Relaxed structures: YInAlN3

In YInAlN3, every Al atom was replaced by B or Ga. Each began in the structure of YInAlN3, and the atoms and the lattice relaxed within its symmetry.

YInGaN3 (C2/m), held on the lattice of YInAlN3, relaxed in PBEsol (VASP):
{"group": "C2/m", "cell": {"a": 14.083, "b": 3.281, "c": 6.43, "beta": 104.2}, "sites": [["Ga", "4i", 0.0023, 0.5, 0.7489], ["In", "4i", 0.1605, 0, 0.5836], ["N", "2a", 0, 0, 0], ["N", "2c", 0, 0, 0.5], ["N", "4i", 0.1573, 0.5, 0.3414], ["N", "4i", 0.1583, 0.5, 0.8306], ["Y", "4i", 0.1624, 0, 0.0921]]}
